Crystal record: RbKFeF4 (P4/mmm)

The starting structure is that of K2CuF4 (I4/mcm), with Cu replaced by Fe, and the K on one of its sites replaced by Rb.

VASP relaxed the atoms and the lattice in PBE+U, with PBE PAW potentials (F, K_sv, Fe_pv, Rb_sv), a 520 eV cutoff, Gaussian smearing of 0.05 eV, U = 5.3 eV on Fe d and 4×4×4 k-points along the computed cell's own vectors. r2SCAN was run once at that geometry, with no U, from the same starting spins. The spins are collinear and spin–orbit coupling is left out, so no moment has an orbital part. An atom's moment is the part within a sphere round it, so the atoms' moments needn't add up to the cell's. In a test, such moments on V to Ni lay typically 0.2 to 0.4 μB from measured ordered moments. In a test, a search of spin orders like the one below ended with antiparallel spins for three in four known antiferromagnets, and with parallel ones for seven in eight ferromagnets.

Computing times, on virtual CPUs of a shared Intel Xeon server
Method | k-points | Work | Runs | Total CPU time
PBE+U (VASP) | 4×4×4 | 1 cell of 28 atoms, relaxed | 6 | 8.8 h
r2SCAN (VASP) | 4×4×4 | 1 cell of 28 atoms, fixed geometry | 1 | 23 h
A total includes any relaxation, mostly from another method's geometry, and further runs for band edges, spin states, other properties or references, whose cells and meshes can differ.

The PBE+U formation energy is against the pure elements, each relaxed by the same method but with no U on Fe. It includes the fitted corrections of Wang et al. (2021) that the Materials Project uses: −0.462 eV for each F and −2.256 eV for each Fe. In a test on known compounds, such values lay typically 0.05 eV per atom from measured enthalpies, and over 0.18 in one case of ten. It doesn't show whether the crystal is stable against other compounds.

Property | Method and value
Net spin moment of the 28-atom cell | PBE+U gives 0.00 μB, r2SCAN gives 0.00 μB
Formation energy | PBE+U gives −2.852 eV/atom
Volume | PBE+U gives 17.53 Å³ per atom

In PBE+U the state given has antiparallel spins that cancel, and a gap at the computed k-points. Its spins started with sizes of 5 μB on Fe. The crystal was first relaxed from a start with parallel spins, and two other patterns of signs were then tried at that geometry. The lower lay 16 meV per atom of Fe below the first state, so it was relaxed in its turn and is the one given. The first had parallel spins, with a net moment of 16.00 μB for this cell. An order that wasn't tried may lie lower. The relaxation kept the symmetry of the atoms and their starting spins. Any distortions of under 0.02 Å were then averaged out. The crystal started in the space group I4/mcm and ended in P4/mmm. That change may belong to this one state at 0 K, and need not be seen in a sample.

The crystal is tetragonal (P4/mmm). Its 28-atom cell in JSON:
{"lattice_angstrom": [[0.0, -6.039, 0.0], [-6.039, 0.0, 0.0], [3.0195, -3.0195, -13.4629]], "species": ["F", "F", "F", "F", "F", "F", "F", "F", "F", "F", "F", "F", "F", "F", "F", "F", "K", "K", "K", "K", "Fe", "Fe", "Fe", "Fe", "Rb", "Rb", "Rb", "Rb"], "fractional": [[0.1732, 0.8268, 0.6536], [0.5, 0.5, 0.5], [0.0753, 0.4247, 0.8494], [0.0, 0.5, 0.5], [0.25, 0.25, 0.0], [0.8268, 0.1732, 0.3464], [0.5753, 0.9247, 0.8494], [0.9247, 0.5753, 0.1506], [0.3268, 0.6732, 0.3464], [0.5, 0.0, 0.5], [0.75, 0.75, 0.0], [0.4247, 0.0753, 0.1506], [0.25, 0.75, 0.0], [0.6732, 0.3268, 0.6536], [0.75, 0.25, 0.0], [0.0, 0.0, 0.5], [0.4296, 0.5704, 0.1408], [0.5704, 0.4296, 0.8592], [0.9296, 0.0704, 0.1408], [0.0704, 0.9296, 0.8592], [0.5, 0.0, 0.0], [0.0, 0.5, 0.0], [0.75, 0.25, 0.5], [0.25, 0.75, 0.5], [0.3231, 0.1769, 0.3538], [0.6769, 0.8231, 0.6462], [0.1769, 0.3231, 0.6462], [0.8231, 0.6769, 0.3538]]}

Spin moments in μB, in the same order of atoms:
PBE+U: −0.03 0.00 −0.03 0.00 0.00 0.03 0.03 −0.03 −0.03 0.00 0.00 0.03 0.00 0.03 0.00 0.00 0.00 0.00 0.00 0.00 3.77 −3.77 3.77 −3.77 0.00 0.00 0.00 0.00
r2SCAN: −0.04 0.00 −0.05 0.00 0.00 0.04 0.05 −0.05 −0.04 0.00 0.00 0.05 0.00 0.04 0.00 0.00 0.00 0.00 0.00 0.00 3.67 −3.67 3.67 −3.67 0.00 0.00 0.00 0.00